Relaxed structures: Mo3SSe4Te

In Mo3SSe4Te, one Se atom in 12 (site 1 of 4) was replaced by P, Sb or I. All runs used one cell of 27 atoms, in which the atoms and the lattice relaxed.

P substituting for Se (site 1 of 4) in Mo3SSe4Te (Cm), 1 in 12, spin-polarized, relaxed in PBE+D3(BJ) (VASP):
27
Lattice="6.2855 -4.9635 0.0367 6.2855 4.9635 0.0367 1.1276 -4.9635 8.4949" pbc="T T T"
Mo 6.487 -3.317 1.007
Mo 6.49 0 0.991
Mo 6.487 3.317 1.007
Se 8.254 -1.653 1.727
Se 1.974 0 1.701
Se 8.254 1.653 1.727
Se 4.97 -1.662 2.168
Se 11.249 0 2.21
Se 4.97 1.662 2.168
Mo 6.857 -4.963 3.833
Mo 6.854 -1.658 3.835
Mo 6.854 1.658 3.835
S 2.175 -1.648 4.516
S 8.458 0 4.534
S 8.461 -3.316 4.553
Se 5.271 -3.314 4.934
Se 5.266 0 4.936
Se 11.557 -1.649 4.971
Mo 7.204 -6.6 6.587
Mo 7.204 -3.327 6.587
Mo 7.202 0 6.565
Se 2.638 -3.298 7.297
Se 8.923 -1.665 7.334
P 8.799 -4.963 7.368
Te 5.472 -4.963 7.839
Te 5.468 -1.637 7.822
Te 11.754 -3.326 7.859

Sb substituting for Se (site 1 of 4) in Mo3SSe4Te (Cm), 1 in 12, relaxed in PBE+D3(BJ) (VASP):
27
Lattice="6.3702 -4.9856 0.087 6.3702 4.9856 0.087 1.2059 -4.9856 8.5416" pbc="T T T"
Mo 6.575 -3.331 1.079
Mo 6.575 0 1.113
Mo 6.575 3.331 1.079
Se 1.979 0 1.709
Se 8.346 -1.666 1.801
Se 8.346 1.666 1.801
Se 5.055 -4.986 2.249
Se 5.05 -1.673 2.248
Se 5.05 1.673 2.248
Mo 6.953 -4.986 3.903
Mo 6.946 -1.669 3.904
Mo 6.946 1.669 3.904
S 2.194 -1.668 4.505
S 8.564 -3.317 4.592
S 8.548 0 4.607
Se 5.37 -3.327 5.013
Se 5.384 0 5.035
Se 11.74 -1.659 5.1
Mo 7.326 -6.689 6.625
Mo 7.326 -3.282 6.625
Mo 7.331 0 6.664
Se 2.7 -3.335 7.339
Sb 9.279 -4.986 7.368
Se 9.07 -1.65 7.426
Te 5.698 -4.986 7.924
Te 5.634 -1.658 7.945
Te 12.004 -3.327 8.032

I substituting for Se (site 1 of 4) in Mo3SSe4Te (Cm), 1 in 12, relaxed in PBE+D3(BJ) (VASP):
27
Lattice="6.5967 -4.9514 0.0656 6.5967 4.9514 0.0656 1.2205 -4.9514 8.4862" pbc="T T T"
Mo 6.805 -3.284 1.042
Mo 6.805 3.284 1.042
Mo 6.812 0 1.098
Se 1.991 0 1.689
Se 8.609 -1.661 1.78
Se 8.609 1.661 1.78
Se 5.28 -4.951 2.208
Se 5.258 -1.647 2.218
Se 5.258 1.647 2.218
Mo 7.184 -4.951 3.872
Mo 7.181 -1.656 3.857
Mo 7.181 1.656 3.857
S 8.818 -3.287 4.519
S 2.221 -1.665 4.453
S 8.804 0 4.555
Se 5.582 -3.297 4.976
Se 12.178 -1.655 5.042
Se 5.601 0 4.976
Mo 7.56 -6.646 6.549
Mo 7.56 -3.257 6.549
Mo 7.556 0 6.603
I 9.527 -4.951 7.286
Se 2.736 -3.33 7.272
Se 9.332 -1.622 7.338
Te 5.897 -4.951 7.87
Te 5.858 -1.668 7.896
Te 12.455 -3.283 7.962
